Crystal record: TiIr (Cmmm)

The starting structure is a calculated one from the Open Quantum Materials Database.

Structure relaxed by r2SCAN in our DFT code. Relaxed separately: PBEsol (our DFT code).

Computing times, on virtual CPUs of a shared AMD EPYC server
Method | k-points | One run
r2SCAN (our DFT code) | 8×8×13 | 28 s on 1 CPU
PBEsol (our DFT code) | 8×8×13 | 19 s on 1 CPU
TPSS (VASP) | 8×8×13 | not given
HSE06 (our DFT code) | 7×7×11 | 34 s on 4 CPUs
HISS (our DFT code) | 7×7×11 | 35 s on 4 CPUs
RPA@r2SCAN (VASP) | n/a | not given
One run is the wall time to compute the 4-atom cell from scratch, at fixed geometry with those k-points, plus any analysis of its bands, orbitals and charges, which differs between methods. The RPA's time for a cell covers about twenty starts of its program, on the primitive cell and several k-meshes, which count as one run.

The plasma energy is the unscreened one, from the bands' slopes on the Fermi surface, which was sampled on a fine grid of its own, and not on the k-mesh. It is not the plasmon's energy, which is shifted by transitions between bands. Among metals that have been measured, Drude fits to optical data mostly come within 10% of such values for simple and noble metals. They are up to about 40% lower for transition metals and their compounds, and lower still for strongly correlated ones. The mean over directions is a root mean square. Spin-orbit coupling can matter with Ir: in tests on metals with 5d elements, it lowered the plasma energy by 5% typically and 17% at most. The resistivity is only the part that phonons cause in a perfect, ordered crystal, by the Boltzmann equation with harmonic phonons and no thermal expansion. In tests, half of 74 compounds measured 1.1 to 2 times r2SCAN's value, or 1.2 to 2.1 times PBEsol's, in part from their defects. A quarter measured more, carbides often several times as much, and a few about a third less than was computed. Spin-orbit coupling is left out, and can matter with Ir: in tests with Ta, W, Re, Ir and Pt, leaving it out put the resistivity 4 to 36% low. The mean over directions is the inverse of the mean conductivity, and is near a polycrystal's value.

data_TiIr
_symmetry_space_group_name_H-M 'Cmmm'
_symmetry_Int_Tables_number 65
_cell_length_a 5.933
_cell_length_b 6.849
_cell_length_c 2.922
_cell_angle_alpha 90
_cell_angle_beta 90
_cell_angle_gamma 90
loop_
_atom_site_label
_atom_site_fract_x
_atom_site_fract_y
_atom_site_fract_z
Ti1 0.231 0 0
Ir1 0 0.275 0.5

Method | Formation energy (eV/atom) | Volume per atom (Å³) | Resistivity from phonons at 300 K (mean over directions), in μΩ cm | Drude plasma energy (mean over directions), in eV
r2SCAN | −0.962 | 14.84 | 28.8 | 4.29
PBEsol | −0.865 | 14.57 | 25.6 | 4.67

It has no band gap in r2SCAN, and the states at the Fermi level are mainly Ti d and Ir d. It has none in HSE06 or HISS either.

At 0 K, r2SCAN finds no imaginary vibration in a supercell of 144 atoms. The RPA's numerical error is about 5 meV per atom in a crystal with a clear gap and 15 in one without, or at times three times that, so it doesn't resolve smaller differences. In RPA@r2SCAN (VASP), at the r2SCAN geometry, this crystal's formation energy from the elements is −0.887 eV/atom.